Relaxed structures: Sc2Ge2S5

In Sc2Ge2S5, one S atom in 20 (next to 3 Ge and 3 Sc) was replaced by Cl, As or Br. All runs used one cell of 36 atoms, in which the atoms and the lattice relaxed.

Cl substituting for S (next to 3 Ge and 3 Sc) in Sc2Ge2S5 (P-3m1), 1 in 20, spin-polarized, relaxed in rev-vdW-DF2 (VASP) (doubtful: the cells may differ in a second way, such as a distortion that only some of them made, so their differences needn't come from the stated change):
{"group": "P3m1", "cell": {"a": 7.494, "c": 15.556}, "sites": [["Cl", "1a", 0, 0, 0.7658], ["Ge", "1a", 0, 0, 0.1017], ["Ge", "1b", "1/3", "2/3", 0.8701], ["Ge", "3d", 0.3207, 0.1603, 0.9127], ["Ge", "3d", 0.5007, 0.0013, 0.1136], ["S", "1a", 0, 0, 0.4013], ["S", "1b", "1/3", "2/3", 0.214], ["S", "1b", "1/3", "2/3", 0.59], ["S", "1c", "2/3", "1/3", 0.0013], ["S", "3d", 0.0072, 0.5036, 0.7833], ["S", "3d", 0.1662, 0.3324, 0.0061], ["S", "3d", 0.3341, 0.167, 0.2131], ["S", "3d", 0.3379, 0.1689, 0.5958], ["S", "3d", 0.5003, 0.0007, 0.4001], ["Sc", "1c", "2/3", "1/3", 0.3217], ["Sc", "1c", "2/3", "1/3", 0.6766], ["Sc", "3d", 0.1662, 0.3325, 0.3238], ["Sc", "3d", 0.1701, 0.3401, 0.6706]]}

As substituting for S (next to 3 Ge and 3 Sc) in Sc2Ge2S5 (P-3m1), 1 in 20, relaxed in rev-vdW-DF2 (VASP):
{"group": "P3m1", "cell": {"a": 7.502, "c": 15.242}, "sites": [["As", "1a", 0, 0, 0.7933], ["Ge", "1a", 0, 0, 0.1098], ["Ge", "1b", "1/3", "2/3", 0.9027], ["Ge", "3d", 0.3267, 0.1634, 0.8903], ["Ge", "3d", 0.5021, 0.0041, 0.1018], ["S", "1a", 0, 0, 0.4002], ["S", "1b", "1/3", "2/3", 0.2149], ["S", "1b", "1/3", "2/3", 0.5952], ["S", "1c", "2/3", "1/3", 0.0087], ["S", "3d", 0.1677, 0.3354, 0.0006], ["S", "3d", 0.3314, 0.1657, 0.2115], ["S", "3d", 0.3333, 0.1666, 0.5986], ["S", "3d", 0.5007, 0.0015, 0.4019], ["S", "3d", 0.5012, 0.0024, 0.7887], ["Sc", "1c", "2/3", "1/3", 0.3226], ["Sc", "1c", "2/3", "1/3", 0.6778], ["Sc", "3d", 0.1678, 0.3355, 0.3219], ["Sc", "3d", 0.1689, 0.3377, 0.6762]]}

Br substituting for S (next to 3 Ge and 3 Sc) in Sc2Ge2S5 (P-3m1), 1 in 20, relaxed in rev-vdW-DF2 (VASP):
{"group": "P3m1", "cell": {"a": 7.54, "c": 15.468}, "sites": [["Br", "1a", 0, 0, 0.7835], ["Ge", "1a", 0, 0, 0.0979], ["Ge", "1b", "1/3", "2/3", 0.8728], ["Ge", "3d", 0.0058, 0.5029, 0.1138], ["Ge", "3d", 0.3456, 0.1728, 0.913], ["S", "1a", 0, 0, 0.4017], ["S", "1b", "1/3", "2/3", 0.2115], ["S", "1b", "1/3", "2/3", 0.5876], ["S", "1c", "2/3", "1/3", 0.0063], ["S", "3d", 0.0004, 0.5002, 0.3987], ["S", "3d", 0.0092, 0.5046, 0.7818], ["S", "3d", 0.1651, 0.3303, 0.0026], ["S", "3d", 0.3346, 0.1673, 0.2126], ["S", "3d", 0.3347, 0.1673, 0.5975], ["Sc", "1c", "2/3", "1/3", 0.3208], ["Sc", "1c", "2/3", "1/3", 0.6762], ["Sc", "3d", 0.1651, 0.3302, 0.3233], ["Sc", "3d", 0.1725, 0.3451, 0.6705]]}
